GeHgSSe (Pmm2)

GeHgSSe was derived from PbSnSSe (Pmm2; itself made from PbS by substitution) by replacing Pb by Ge, then replacing Sn by Hg.

VASP relaxed the cell in PBE, with PBE PAW potentials (S, Ge_d, Se, Hg), a 500 eV cutoff, Gaussian smearing of 0.1 eV. That geometry also served for SCAN (GPAW). A copy was also relaxed with the machine-learned potential SevenNet-0.

Computing times, on virtual CPUs of a shared server
Method | k-points | One run
PBE (VASP) | 9×6×8 | not given
SCAN (GPAW) | 9×6×8 | 4.2 min on 2 CPUs
SevenNet-0 | n/a | under 1 s on 1 CPU
One run is the wall time to compute the 4-atom cell from scratch, at fixed geometry with those k-points, plus any analysis of its bands, orbitals and charges, which differs between methods.

A machine-learned potential finds that this structure, once disturbed, distorts and gains at least 54 meV per atom. The density of states is a broadened average over interpolated bands, and can be 20% or more from the value at the Fermi level itself. The formation energy's elemental references include the S8 molecule. The Fermi velocity is from interpolated bands, which at times puts it 10 to 20% too low.

The crystal is orthorhombic (Pmm2). Its primitive cell in fractional coordinates:
a, b, c = 3.902, 5.623, 4.217 Å; α, β, γ = 90°, 90°, 90°
S 0 0.5 0.3281
Se 0.5 0 0.7498
Hg 0 0 0.2224
Ge 0.5 0.5 0.6997

Property | Method and value
Formation energy (eV/atom) | PBE gives −0.111, SevenNet-0 gives −0.140
Volume per atom (Å³) | PBE gives 23.13, SevenNet-0 gives 23.39
Density of states at E_F (states/eV per atom) | PBE gives 0.25, SCAN gives 0.21
Mean Fermi velocity (10⁵ m/s) | PBE gives 6.1, SCAN gives 6.6

It has no band gap in PBE. Local-orbital LDA in the program CP2K disagrees on the volume per atom, giving 21.02 Å³.

At 0 K, SevenNet-0 finds it unstable, with imaginary vibration at the zone centre (down to 71i cm⁻¹).